Relaxed structures: Sc2S3

In Sc2S3, one Sc atom in 16 (site 1 of 2) was replaced by Sb or Pt. All runs used one cell of 40 atoms, in which the atoms and the lattice relaxed.

Sb substituting for Sc (site 1 of 2) in Sc2S3 (Fddd), 1 in 16, relaxed in HSE06:
40
Lattice="-7.4249 -0.0161 0 0.0226 10.4792 0 0.0113 5.2396 -11.138" pbc="T T T"
S -5.471 5.237 -11.134
Sc -5.552 7.847 -11.072
S -5.632 10.457 -11.134
S -7.375 12.993 -9.462
S -3.706 13.181 -9.462
S -3.616 7.787 -9.357
S -0.062 7.924 -9.357
Sc -3.668 5.222 -9.312
Sc -0.01 10.488 -9.312
Sc -1.839 7.855 -7.444
S -5.454 5.279 -7.314
S -1.904 5.301 -7.339
S -5.649 10.416 -7.314
S -1.775 10.41 -7.339
Sb -5.54 13.087 -7.312
Sc -7.409 5.281 -5.606
S -3.605 7.853 -5.568
S -0.073 7.858 -5.568
Sc -3.694 10.414 -5.606
S -7.372 2.603 -5.494
S -3.754 2.612 -5.494
Sc -3.691 5.275 -5.494
Sc 0.012 10.436 -5.494
S -5.624 5.157 -3.776
S -1.766 5.303 -3.778
S -1.913 10.408 -3.778
S -5.48 10.537 -3.776
Sc -5.563 2.608 -3.659
Sc -1.839 7.855 -3.698
Sc -7.408 5.221 -1.854
Sc -3.696 10.474 -1.854
S -3.782 2.549 -1.777
S -7.344 2.666 -1.777
S -0.034 7.787 -1.843
S -3.644 7.924 -1.843
Sc -1.851 2.616 -0.058
Sc -5.552 7.847 -0.076
S -1.775 5.221 -0.035
Sc -1.839 7.855 -0.02
S -1.904 10.49 -0.035

Sb substituting for Sc (site 1 of 2) in Sc2S3 (Fddd), 1 in 16, relaxed in PBEsol:
40
Lattice="-7.3322 -0.0183 0 0.0257 10.3357 0 0.0128 5.1679 -11.0057" pbc="T T T"
S -5.426 5.162 -11.003
Sc -5.48 7.738 -10.951
S -5.534 10.314 -11.003
S -7.282 12.834 -9.324
S -3.652 12.978 -9.324
Sc -3.623 5.16 -9.193
S -3.587 7.708 -9.225
S -0.041 7.787 -9.225
Sc -0.004 10.334 -9.193
Sc -1.814 7.747 -7.357
S -5.4 5.232 -7.255
S -1.862 5.203 -7.272
S -5.559 10.244 -7.255
S -1.766 10.292 -7.272
Sb -5.467 12.906 -7.259
Sc 0.012 5.215 -5.531
S -3.584 7.746 -5.504
S -0.043 7.749 -5.504
Sc -3.64 10.28 -5.531
S -7.314 2.562 -5.418
S -3.672 2.578 -5.418
Sc -3.642 5.193 -5.433
Sc 0.015 10.301 -5.433
S -5.536 5.11 -3.712
S -1.759 5.207 -3.711
Sc -1.814 7.747 -3.658
S -1.868 10.287 -3.711
S -5.424 10.366 -3.712
Sc -5.493 2.57 -3.616
S -3.714 2.534 -1.771
S -7.271 2.606 -1.771
Sc -7.314 5.146 -1.837
S -0.017 7.705 -1.836
S -3.61 7.789 -1.836
Sc -3.646 10.33 -1.837
Sc -5.48 7.738 -0.082
Sc -1.827 2.579 -0.048
S -1.775 5.155 -0.03
Sc -1.814 7.747 -0.027
S -1.853 10.34 -0.03

Sb substituting for Sc (site 1 of 2) in Sc2S3 (Fddd), 1 in 16, relaxed in r2SCAN:
40
Lattice="-7.4248 -0.0156 0 0.0218 10.4812 0 0.0109 5.2406 -11.1465" pbc="T T T"
S -5.477 5.238 -11.143
Sc -5.552 7.849 -11.084
S -5.627 10.461 -11.143
S -7.376 13.002 -9.458
S -3.706 13.177 -9.458
S -3.623 7.796 -9.358
S -0.057 7.918 -9.358
Sc -3.67 5.227 -9.314
Sc -0.009 10.487 -9.314
Sc -1.84 7.857 -7.453
S -1.899 5.296 -7.352
S -1.78 10.418 -7.352
S -5.462 5.284 -7.33
S -5.642 10.414 -7.33
Sb -5.541 13.09 -7.332
Sc -7.412 5.279 -5.609
S -3.612 7.856 -5.573
S -0.068 7.858 -5.573
Sc -3.692 10.419 -5.609
S -7.381 2.602 -5.498
S -3.745 2.615 -5.498
Sc -3.692 5.274 -5.5
Sc 0.012 10.44 -5.5
S -5.619 5.165 -3.774
S -1.773 5.299 -3.775
S -1.907 10.415 -3.775
S -5.485 10.533 -3.774
Sc -5.563 2.609 -3.661
Sc -1.84 7.857 -3.699
Sc -7.408 5.223 -1.859
Sc -3.696 10.476 -1.859
S -3.775 2.555 -1.783
S -7.351 2.662 -1.783
S -0.032 7.795 -1.845
S -3.648 7.919 -1.845
Sc -1.851 2.616 -0.056
Sc -5.552 7.849 -0.078
S -1.779 5.225 -0.032
Sc -1.84 7.857 -0.016
S -1.9 10.489 -0.032

Sb substituting for Sc (site 1 of 2) in Sc2S3 (Fddd), 1 in 16, relaxed in r2SCAN+D3(BJ):
40
Lattice="-7.3672 -0.0157 0 0.022 10.4018 0 0.011 5.2009 -11.0765" pbc="T T T"
S -5.45 5.197 -11.073
S -5.568 10.382 -11.073
Sc -5.509 7.79 -11.018
S -7.325 12.918 -9.384
S -3.671 13.063 -9.384
Sc -3.643 5.189 -9.251
S -3.604 7.751 -9.288
S -0.046 7.844 -9.288
Sc -0.008 10.406 -9.251
Sc -1.825 7.797 -7.405
S -1.875 5.241 -7.317
S -5.43 5.257 -7.298
S -5.588 10.323 -7.298
S -1.776 10.354 -7.317
Sb -5.498 12.99 -7.299
Sc -7.355 5.233 -5.57
Sc -3.663 10.346 -5.57
S -7.34 2.582 -5.463
S -3.7 2.595 -5.463
Sc -3.662 5.229 -5.469
S -3.599 7.796 -5.538
S -0.052 7.799 -5.538
Sc 0.012 10.366 -5.469
S -5.565 5.139 -3.741
S -1.768 5.245 -3.74
Sc -1.825 7.797 -3.678
S -1.882 10.349 -3.74
S -5.452 10.44 -3.741
Sc -5.52 2.589 -3.639
S -3.736 2.547 -1.781
S -7.304 2.63 -1.781
Sc -7.351 5.183 -1.849
S -0.021 7.749 -1.842
S -3.629 7.845 -1.842
Sc -3.667 10.396 -1.849
Sc -1.836 2.597 -0.051
Sc -5.509 7.79 -0.076
S -1.78 5.187 -0.03
Sc -1.825 7.797 -0.021
S -1.87 10.408 -0.03

Pt substituting for Sc (site 1 of 2) in Sc2S3 (Fddd), 1 in 16, spin-polarized, relaxed in HSE06:
40
Lattice="-7.4238 0.0111 0 -0.0157 10.3702 0 -0.0078 5.1851 -11.0135" pbc="T T T"
Sc -5.58 7.786 -10.954
Sc -1.876 12.965 -10.928
Sc -3.721 5.146 -9.182
S -3.665 7.716 -9.233
S -0.07 7.844 -9.233
Sc -7.438 10.426 -9.182
S -7.363 12.942 -9.224
S -3.812 13 -9.224
Sc -1.868 7.78 -7.353
S -5.524 4.984 -7.287
S -1.941 5.232 -7.282
S -1.794 10.329 -7.282
S -5.635 10.588 -7.287
Pt -5.587 12.971 -7.282
Sc -0.024 5.152 -5.577
Sc -3.711 10.409 -5.577
S -3.806 2.617 -5.541
S -3.655 7.79 -5.52
S -0.08 7.771 -5.52
S -7.354 12.954 -5.541
Sc -3.721 5.197 -5.448
Sc -7.439 10.375 -5.448
S -5.656 5.141 -3.75
S -5.504 10.431 -3.75
Sc -5.572 2.601 -3.655
S -1.802 5.23 -3.738
Sc -1.868 7.78 -3.66
S -1.933 10.331 -3.738
S -7.362 2.649 -1.776
S -3.781 2.552 -1.776
Sc -0.009 5.192 -1.837
S -0.085 7.73 -1.768
S -3.65 7.831 -1.768
Sc -3.726 10.369 -1.837
S -1.93 0.008 -0.004
Sc -1.86 2.595 -0.044
S -5.652 5.195 -0.004
S -1.79 5.182 -0.004
Sc -5.58 7.786 -0.026
S -5.507 10.377 -0.004

Pt substituting for Sc (site 1 of 2) in Sc2S3 (Fddd), 1 in 16, spin-polarized, relaxed in PBEsol:
40
Lattice="-7.3124 0.0114 0 -0.0161 10.2447 0 -0.008 5.1224 -10.8521" pbc="T T T"
S -1.876 5.124 -10.844
Sc -5.496 7.692 -10.812
S -1.804 10.249 -10.844
Sc -1.848 12.809 -10.76
S -3.637 7.657 -9.076
S -0.043 7.716 -9.076
Sc -3.668 5.109 -9.044
Sc -7.325 10.275 -9.044
S -7.25 12.805 -9.03
S -3.759 12.824 -9.03
Sc -1.84 7.686 -7.255
S -5.477 4.968 -7.214
S -1.894 5.149 -7.194
S -1.786 10.223 -7.194
S -5.516 10.416 -7.214
Pt -5.504 12.814 -7.233
Sc -0.034 5.118 -5.472
Sc -3.646 10.255 -5.472
S -7.22 12.797 -5.526
S -3.789 12.832 -5.526
Sc -3.672 5.157 -5.376
S -3.637 7.7 -5.435
S -0.044 7.673 -5.435
Sc -7.321 10.227 -5.376
S -5.551 5.105 -3.665
S -1.807 5.137 -3.658
S -1.873 10.236 -3.658
S -5.441 10.279 -3.665
Sc -5.488 2.57 -3.582
Sc -1.84 7.686 -3.596
S -3.692 2.546 -1.784
S -7.285 2.593 -1.784
Sc -0.01 5.127 -1.809
Sc -3.67 10.246 -1.809
S -3.606 7.708 -1.743
S -0.074 7.664 -1.743
Sc -1.832 2.564 -0.034
S -5.534 5.133 -0.005
Sc -5.496 7.692 -0.022
S -5.459 10.252 -0.005

Pt substituting for Sc (site 1 of 2) in Sc2S3 (Fddd), 1 in 16, spin-polarized, relaxed in r2SCAN:
40
Lattice="-7.4233 0.0119 0 -0.0168 10.3723 0 -0.0084 5.1862 -11.0211" pbc="T T T"
Sc -5.58 7.788 -10.962
Sc -1.877 12.968 -10.933
Sc -3.721 5.147 -9.184
S -3.671 7.724 -9.235
S -0.066 7.841 -9.235
Sc -7.439 10.429 -9.184
S -7.37 12.952 -9.225
S -3.807 12.996 -9.225
Sc -1.868 7.782 -7.362
S -5.532 4.999 -7.301
S -1.937 5.227 -7.293
S -1.8 10.337 -7.293
S -5.628 10.578 -7.301
Pt -5.588 12.974 -7.29
Sc -0.026 5.153 -5.58
Sc -3.711 10.412 -5.58
S -3.796 2.619 -5.542
Sc -3.722 5.199 -5.453
S -3.661 7.792 -5.525
S -0.076 7.772 -5.525
Sc -7.438 10.378 -5.453
S -7.365 12.957 -5.542
Sc -5.572 2.602 -3.653
S -5.651 5.148 -3.748
S -1.809 5.226 -3.735
Sc -1.868 7.782 -3.66
S -1.928 10.339 -3.735
S -5.509 10.429 -3.748
S -7.367 2.645 -1.783
S -3.776 2.559 -1.783
Sc -0.01 5.193 -1.843
S -0.081 7.737 -1.772
S -3.656 7.828 -1.772
Sc -3.727 10.371 -1.843
S -1.926 0.008 -0.004
Sc -1.86 2.596 -0.044
S -5.647 5.197 -0.004
S -1.794 5.184 -0.004
Sc -5.58 7.788 -0.027
S -5.513 10.379 -0.004

Pt substituting for Sc (site 1 of 2) in Sc2S3 (Fddd), 1 in 16, spin-polarized, relaxed in r2SCAN+D3(BJ):
40
Lattice="-7.3639 0.0116 0 -0.0164 10.3027 0 -0.0082 5.1514 -10.954" pbc="T T T"
Sc -5.535 7.736 -10.901
Sc -1.861 12.881 -10.876
S -3.652 7.683 -9.168
S -0.054 7.777 -9.168
S -7.322 12.877 -9.153
S -3.765 12.897 -9.153
Sc -3.69 5.112 -9.128
Sc -0.016 10.348 -9.128
S -5.5 4.979 -7.267
S -1.91 5.181 -7.26
Sc -1.853 7.73 -7.318
S -1.797 10.279 -7.26
S -5.571 10.492 -7.267
Pt -5.543 12.887 -7.243
S -3.744 2.601 -5.507
Sc -0.026 5.121 -5.54
S -3.648 7.74 -5.491
S -0.058 7.72 -5.491
Sc -3.681 10.339 -5.54
S -7.327 12.871 -5.507
Sc -3.693 5.163 -5.426
Sc -7.378 10.309 -5.426
S -5.594 5.124 -3.716
S -1.805 5.18 -3.702
S -5.476 10.347 -3.716
S -1.902 10.28 -3.702
Sc -5.527 2.584 -3.637
Sc -1.853 7.73 -3.638
S -7.318 2.617 -1.783
S -3.736 2.552 -1.783
Sc -0.008 5.158 -1.832
S -0.067 7.697 -1.772
S -3.639 7.763 -1.772
Sc -3.698 10.301 -1.832
S -1.894 0.008 -0.005
Sc -1.845 2.579 -0.041
S -1.796 5.15 -0.005
S -5.586 5.162 -0.002
Sc -5.535 7.736 -0.018
S -5.485 10.309 -0.002
